Relaxed structures: SrNi2Ge2

In SrNi2Ge2, every Ni atom was replaced by Cu or Pd. Each began in the structure of SrNi2Ge2, and the atoms and the lattice relaxed within its symmetry.

SrNi2Ge2 (I4/mmm), relaxed in PBEsol (VASP):
{"group": "I4/mmm", "cell": {"a": 4.132, "c": 10.163}, "sites": [["Ge", "4e", 0, 0, 0.3603], ["Ni", "4d", 0, 0.5, 0.25], ["Sr", "2a", 0, 0, 0]]}

SrNi2Ge2 (I4/mmm), relaxed in LDA (SIESTA):
{"group": "I4/mmm", "cell": {"a": 4.071, "c": 10.062}, "sites": [["Ge", "4e", 0, 0, 0.3626], ["Ni", "4d", 0, 0.5, 0.25], ["Sr", "2a", 0, 0, 0]]}

SrCu2Ge2 (I4/mmm), relaxed in LDA (SIESTA):
{"group": "I4/mmm", "cell": {"a": 4.158, "c": 10.101}, "sites": [["Cu", "4d", 0, 0.5, 0.25], ["Ge", "4e", 0, 0, 0.3738], ["Sr", "2a", 0, 0, 0]]}

SrPd2Ge2 (I4/mmm), relaxed in PBEsol (VASP):
{"group": "I4/mmm", "cell": {"a": 4.36, "c": 10.24}, "sites": [["Ge", "4e", 0, 0, 0.3709], ["Pd", "4d", 0, 0.5, 0.25], ["Sr", "2a", 0, 0, 0]]}

SrPd2Ge2 (I4/mmm), relaxed in LDA (SIESTA):
{"group": "I4/mmm", "cell": {"a": 4.345, "c": 10.098}, "sites": [["Ge", "4e", 0, 0, 0.3718], ["Pd", "4d", 0, 0.5, 0.25], ["Sr", "2a", 0, 0, 0]]}

SrPd2Ge2 (I4/mmm), held on the lattice of SrNi2Ge2, relaxed in PBEsol (VASP):
{"group": "I4/mmm", "cell": {"a": 4.132, "c": 10.163}, "sites": [["Ge", "4e", 0, 0, 0.3791], ["Pd", "4d", 0, 0.5, 0.25], ["Sr", "2a", 0, 0, 0]]}

SrPd2Ge2 (I4/mmm), held on the lattice of SrNi2Ge2, relaxed in LDA (SIESTA):
{"group": "I4/mmm", "cell": {"a": 4.072, "c": 10.058}, "sites": [["Ge", "4e", 0, 0, 0.3808], ["Pd", "4d", 0, 0.5, 0.25], ["Sr", "2a", 0, 0, 0]]}
